Ge2ZrTiO6 (I4mm)

This crystal was built from PbTiO3 (P4mm) by replacing 50% of the Ti by Zr in an ordered pattern, then replacing Pb by Ge.

We optimised the atoms and lattice with plane-wave PBEsol, keeping the symmetry. We then ran the hybrid HSE06 on the result. For comparison we relaxed it with the machine-learned potential SevenNet-0 and r2SCAN+rVV10.

Computing times, on virtual CPUs of a shared Intel Xeon (Granite Rapids) server
Method | k-points | One run
PBEsol | 7×7×7 | 29 s on 1 CPU
r2SCAN+rVV10 | 7×7×7 | 95 s on 1 CPU
HSE06 | 4×4×4 | 4.7 min on 1 CPU
SevenNet-0 | n/a | under 1 s on 1 CPU
One run is the wall time to compute the 10-atom cell from scratch, at fixed geometry with those k-points, plus any analysis of its bands, orbitals and charges, which differs between methods.

A machine-learned potential finds that this structure, once disturbed, distorts and gains at least 106 meV per atom.

The crystal is tetragonal, I4mm (No. 107), with a = 5.384 Å, c = 9.107 Å. Its sites are O 8c (0.252, 0.252, 0.226), 2a (0, 0, 0.516), 2a (0, 0, 0.974); Zr 2a (0, 0, 0.311); Ti 2a (0, 0, 0.786); Ge 4b (0, 1/2, 0.101). Zr has 5 O at 1.87 to 2.07 Å; Ti has 5 O at 1.71 to 1.96 Å; Ge has 4 O at 2.22 Å.

Property | PBEsol | HSE06 | SevenNet-0 | r2SCAN+rVV10
Band gap (eV) | 1.50 | 2.48 | n/a | 1.80
Formation energy (eV/atom) | −2.264 | n/a | −2.224 | −2.392
Volume per atom (Å³) | 13.20 | n/a | 13.57 | 13.18
Harmonic-mean electron mass (m_e) | 0.428 | n/a | n/a | 0.420
Harmonic-mean hole mass (m_e) | 0.64 | n/a | n/a | 0.65
Highest TO phonon at Γ (cm⁻¹) | 843 | n/a | 894 | 864

In PBEsol the gap is indirect; the valence edge is mainly O p and Ge s; the conduction edge is mainly Ge p and O s.

At 0 K, PBEsol finds it unstable, with imaginary vibration at the zone centre (down to 186i cm⁻¹).